Computed properties of Rb4SnPb3Br12 (I4/m)

Rb4SnPb3Br12 was derived from CsPbBr3 (P4/mbm) by replacing 25% of the Pb by Sn in an ordered pattern, then replacing Cs by Rb.

HSE06: hybrid DFT (VASP), gave the structure
r2SCAN: meta-GGA DFT (VASP), relaxed for itself
MACE-MPA-0+D3(BJ): machine-learned potential, relaxed for itself

Computing times, on virtual CPUs of a shared Intel Xeon server
Method | k-points | One run
HSE06 (VASP) | 2×2×2 | 6.8 min on 16 CPUs
r2SCAN (VASP) | 3×3×3 | 6 min on 6 CPUs
TM (VASP) | 3×3×3 | 48 min on 4 CPUs
HSE03 (VASP) | 2×2×2 | 4.2 min on 16 CPUs
MACE-MPA-0+D3(BJ) | n/a | under 1 s on 1 CPU
One run is the wall time to compute the 20-atom cell from scratch, at fixed geometry with those k-points, plus any analysis of its bands, orbitals and charges, which differs between methods. Semilocal runs correct the energies, forces and stresses of HSE06 (VASP) for a coarse k-mesh, and a single run's time leaves them out.

A machine-learned potential finds that this structure, once disturbed, distorts and gains at least 8 meV per atom. Spin-orbit coupling is left out of the properties listed below, though the crystal holds Pb. The formation energy's elemental references include the Br2 molecule. The HSE06 k-mesh is coarse, which can put its gap about 0.05 eV off.

data_Rb4SnPb3Br12
_symmetry_space_group_name_H-M 'I4/m'
_symmetry_Int_Tables_number 87
_cell_length_a 11.494
_cell_length_b 11.494
_cell_length_c 11.948
_cell_angle_alpha 90
_cell_angle_beta 90
_cell_angle_gamma 90
loop_
_atom_site_label
_atom_site_fract_x
_atom_site_fract_y
_atom_site_fract_z
Br1 0 0 0.2476
Br2 0 0.5 0.25
Br3 0.4236 0.2502 0
Br4 0.0715 0.2475 0
Rb1 0.25 0.25 0.25
Sn1 0 0 0
Pb1 0 0 0.5
Pb2 0 0.5 0

Band gap (eV): HSE06 gives 2.20, r2SCAN gives 1.86
Formation energy (eV/atom): HSE06 gives −1.393, r2SCAN gives −1.526, MACE-MPA-0+D3(BJ) gives −1.514
Volume per atom (Å³): HSE06 gives 39.46, r2SCAN gives 38.88, MACE-MPA-0+D3(BJ) gives 38.43
Harmonic-mean electron mass (m_e): r2SCAN gives 0.233

In HSE06 the gap is direct; the valence edge is mainly Br p; the conduction edge is mainly Pb p and Sn p.

At 0 K, MACE-MPA-0+D3(BJ) finds a vibration that is very soft or unstable.